Relaxed structures: Nb5W4Co

Biaxial strain was applied to Nb5W4Co in the (100) plane. Positive strain is tensile. The atoms and the rest of the lattice relaxed, so that the only stress is the imposed one.

Nb5W4Co (P4/mmm), not the ground state, relaxed in HSE06 (doubtful):
{"group": "P4/mmm", "cell": {"a": 3.199, "c": 15.827}, "sites": [["Co", "1d", 0.5, 0.5, 0.5], ["Nb", "1a", 0, 0, 0], ["Nb", "2g", 0, 0, 0.2054], ["Nb", "2g", 0, 0, 0.4066], ["W", "2h", 0.5, 0.5, 0.1022], ["W", "2h", 0.5, 0.5, 0.308]]}

Nb5W4Co (P4/mmm), -3% biaxial strain in the (100) plane, not the ground state, relaxed in r2SCAN (doubtful):
{"group": "Pmmm", "cell": {"a": 3.113, "b": 3.31, "c": 15.382}, "sites": [["Co", "1h", 0.5, 0.5, 0.5], ["Nb", "1a", 0, 0, 0], ["Nb", "2q", 0, 0, 0.2057], ["Nb", "2q", 0, 0, 0.4079], ["W", "2t", 0.5, 0.5, 0.1021], ["W", "2t", 0.5, 0.5, 0.3079]]}

Nb5W4Co (P4/mmm), -3% biaxial strain in the (100) plane, not the ground state, relaxed in PBEsol (doubtful):
{"group": "Pmmm", "cell": {"a": 3.094, "b": 3.289, "c": 15.254}, "sites": [["Co", "1h", 0.5, 0.5, 0.5], ["Nb", "1a", 0, 0, 0], ["Nb", "2q", 0, 0, 0.2059], ["Nb", "2q", 0, 0, 0.4083], ["W", "2t", 0.5, 0.5, 0.1022], ["W", "2t", 0.5, 0.5, 0.308]]}

Nb5W4Co (P4/mmm), -3% biaxial strain in the (100) plane, not the ground state, relaxed in HSE06 (doubtful):
{"group": "Pmmm", "cell": {"a": 3.102, "b": 3.295, "c": 15.354}, "sites": [["Co", "1h", 0.5, 0.5, 0.5], ["Nb", "1a", 0, 0, 0], ["Nb", "2q", 0, 0, 0.2055], ["Nb", "2q", 0, 0, 0.4072], ["W", "2t", 0.5, 0.5, 0.102], ["W", "2t", 0.5, 0.5, 0.3078]]}

Nb5W4Co (P4/mmm), -1.5% biaxial strain in the (100) plane, not the ground state, relaxed in r2SCAN (doubtful):
{"group": "Pmmm", "cell": {"a": 3.162, "b": 3.257, "c": 15.619}, "sites": [["Co", "1h", 0.5, 0.5, 0.5], ["Nb", "1a", 0, 0, 0], ["Nb", "2q", 0, 0, 0.2056], ["Nb", "2q", 0, 0, 0.4073], ["W", "2t", 0.5, 0.5, 0.1021], ["W", "2t", 0.5, 0.5, 0.3079]]}

Nb5W4Co (P4/mmm), -1.5% biaxial strain in the (100) plane, not the ground state, relaxed in PBEsol (doubtful):
{"group": "Pmmm", "cell": {"a": 3.142, "b": 3.236, "c": 15.489}, "sites": [["Co", "1h", 0.5, 0.5, 0.5], ["Nb", "1a", 0, 0, 0], ["Nb", "2q", 0, 0, 0.2057], ["Nb", "2q", 0, 0, 0.4077], ["W", "2t", 0.5, 0.5, 0.1021], ["W", "2t", 0.5, 0.5, 0.3079]]}

Nb5W4Co (P4/mmm), -1.5% biaxial strain in the (100) plane, not the ground state, relaxed in HSE06 (doubtful):
{"group": "Pmmm", "cell": {"a": 3.15, "b": 3.245, "c": 15.591}, "sites": [["Co", "1h", 0.5, 0.5, 0.5], ["Nb", "1a", 0, 0, 0], ["Nb", "2q", 0, 0, 0.2054], ["Nb", "2q", 0, 0, 0.4068], ["W", "2t", 0.5, 0.5, 0.102], ["W", "2t", 0.5, 0.5, 0.3079]]}

Nb5W4Co (P4/mmm), +1.5% biaxial strain in the (100) plane, not the ground state, relaxed in r2SCAN (doubtful):
{"group": "Pmmm", "cell": {"a": 3.171, "b": 3.258, "c": 16.095}, "sites": [["Co", "1h", 0.5, 0.5, 0.5], ["Nb", "1a", 0, 0, 0], ["Nb", "2q", 0, 0, 0.2054], ["Nb", "2q", 0, 0, 0.4067], ["W", "2t", 0.5, 0.5, 0.102], ["W", "2t", 0.5, 0.5, 0.3075]]}

Nb5W4Co (P4/mmm), +1.5% biaxial strain in the (100) plane, not the ground state, relaxed in PBEsol (doubtful):
{"group": "Pmmm", "cell": {"a": 3.15, "b": 3.238, "c": 15.961}, "sites": [["Co", "1h", 0.5, 0.5, 0.5], ["Nb", "1a", 0, 0, 0], ["Nb", "2q", 0, 0, 0.2055], ["Nb", "2q", 0, 0, 0.407], ["W", "2t", 0.5, 0.5, 0.102], ["W", "2t", 0.5, 0.5, 0.3074]]}

Nb5W4Co (P4/mmm), +1.5% biaxial strain in the (100) plane, not the ground state, relaxed in HSE06 (doubtful):
{"group": "Pmmm", "cell": {"a": 3.162, "b": 3.246, "c": 16.066}, "sites": [["Co", "1h", 0.5, 0.5, 0.5], ["Nb", "1a", 0, 0, 0], ["Nb", "2q", 0, 0, 0.2053], ["Nb", "2q", 0, 0, 0.4061], ["W", "2t", 0.5, 0.5, 0.1019], ["W", "2t", 0.5, 0.5, 0.3076]]}

Nb5W4Co (P4/mmm), +3% biaxial strain in the (100) plane, not the ground state, relaxed in r2SCAN (doubtful):
{"group": "Pmmm", "cell": {"a": 3.132, "b": 3.306, "c": 16.333}, "sites": [["Co", "1h", 0.5, 0.5, 0.5], ["Nb", "1a", 0, 0, 0], ["Nb", "2q", 0, 0, 0.2052], ["Nb", "2q", 0, 0, 0.4064], ["W", "2t", 0.5, 0.5, 0.1018], ["W", "2t", 0.5, 0.5, 0.307]]}

Nb5W4Co (P4/mmm), +3% biaxial strain in the (100) plane, not the ground state, relaxed in PBEsol (doubtful):
{"group": "Pmmm", "cell": {"a": 3.11, "b": 3.286, "c": 16.197}, "sites": [["Co", "1h", 0.5, 0.5, 0.5], ["Nb", "1a", 0, 0, 0], ["Nb", "2q", 0, 0, 0.2053], ["Nb", "2q", 0, 0, 0.4068], ["W", "2t", 0.5, 0.5, 0.1018], ["W", "2t", 0.5, 0.5, 0.3068]]}

Nb5W4Co (P4/mmm), +3% biaxial strain in the (100) plane, not the ground state, relaxed in HSE06 (doubtful):
{"group": "Pmmm", "cell": {"a": 3.124, "b": 3.294, "c": 16.303}, "sites": [["Co", "1h", 0.5, 0.5, 0.5], ["Nb", "1a", 0, 0, 0], ["Nb", "2q", 0, 0, 0.2048], ["Nb", "2q", 0, 0, 0.4047], ["W", "2t", 0.5, 0.5, 0.1017], ["W", "2t", 0.5, 0.5, 0.3071]]}

Nb5W4Co (P4/mmm), +3% biaxial strain in the (100) plane, other dimensions held, not the ground state, relaxed in r2SCAN (doubtful):
{"group": "Pmmm", "cell": {"a": 3.21, "b": 3.306, "c": 16.333}, "sites": [["Co", "1h", 0.5, 0.5, 0.5], ["Nb", "1a", 0, 0, 0], ["Nb", "2q", 0, 0, 0.205], ["Nb", "2q", 0, 0, 0.4057], ["W", "2t", 0.5, 0.5, 0.1018], ["W", "2t", 0.5, 0.5, 0.3071]]}

Nb5W4Co (P4/mmm), +3% biaxial strain in the (100) plane, other dimensions held, not the ground state, relaxed in PBEsol (doubtful):
{"group": "Pmmm", "cell": {"a": 3.19, "b": 3.286, "c": 16.197}, "sites": [["Co", "1h", 0.5, 0.5, 0.5], ["Nb", "1a", 0, 0, 0], ["Nb", "2q", 0, 0, 0.2051], ["Nb", "2q", 0, 0, 0.4061], ["W", "2t", 0.5, 0.5, 0.1018], ["W", "2t", 0.5, 0.5, 0.3071]]}

Nb5W4Co (P4/mmm), +3% biaxial strain in the (100) plane, other dimensions held, not the ground state, relaxed in HSE06 (doubtful):
{"group": "Pmmm", "cell": {"a": 3.198, "b": 3.294, "c": 16.303}, "sites": [["Co", "1h", 0.5, 0.5, 0.5], ["Nb", "1a", 0, 0, 0], ["Nb", "2q", 0, 0, 0.2047], ["Nb", "2q", 0, 0, 0.4045], ["W", "2t", 0.5, 0.5, 0.1016], ["W", "2t", 0.5, 0.5, 0.3071]]}
